Relaxed structures: MgCdS2

Films of MgCdS2 with (11-20) faces were cut to different thicknesses. Each has the bulk's composition, and bare surfaces. The in-plane lattice was held at the bulk's, and all atoms relaxed.

The (11-20) surface of MgCdS2 (P3m1), 4.1 Å film, relaxed in PBE (GPAW):
8
Lattice="6.6625 0 0 0 7.1322 0 0 0 15.0613" pbc="T T F"
S 0.997 3.505 6.294
S 4.227 6.001 6.435
Mg 3.201 3.961 7.106
Cd 6.553 5.553 7.149
Cd 6.553 1.987 7.912
Mg 3.201 0.394 7.955
S 4.227 2.435 8.627
S 0.997 7.071 8.768

The (11-20) surface of MgCdS2 (P3m1), 6.2 Å film, relaxed in PBE (GPAW):
12
Lattice="6.6625 0 0 0 7.1322 0 0 0 17.1225" pbc="T T F"
S 0.916 3.419 6.334
S 4.125 6.069 6.456
Mg 3.198 3.903 6.84
Cd 6.503 5.581 6.826
Mg 3.474 0.044 8.561
Cd 0.166 2.398 8.561
S 4.185 2.457 8.561
S 0.966 7.083 8.561
Mg 3.198 3.903 10.282
Cd 6.503 5.581 10.296
S 4.125 6.069 10.666
S 0.916 3.419 10.789

The (11-20) surface of MgCdS2 (P3m1), 8.2 Å film, relaxed in PBE (GPAW):
16
Lattice="6.6625 0 0 0 7.1322 0 0 0 19.1838" pbc="T T F"
S 0.907 3.456 6.274
S 4.12 6.033 6.456
Cd 6.484 5.569 6.939
Mg 3.146 3.916 6.963
Cd 0.089 2.364 8.391
Mg 3.438 0.048 8.48
S 4.162 2.428 8.606
S 0.949 7.094 8.616
S 0.949 3.528 10.568
S 4.162 5.994 10.577
Mg 3.438 3.614 10.704
Cd 0.089 5.93 10.793
Mg 3.146 0.35 12.221
Cd 6.484 2.003 12.245
S 4.12 2.466 12.727
S 0.907 7.022 12.91
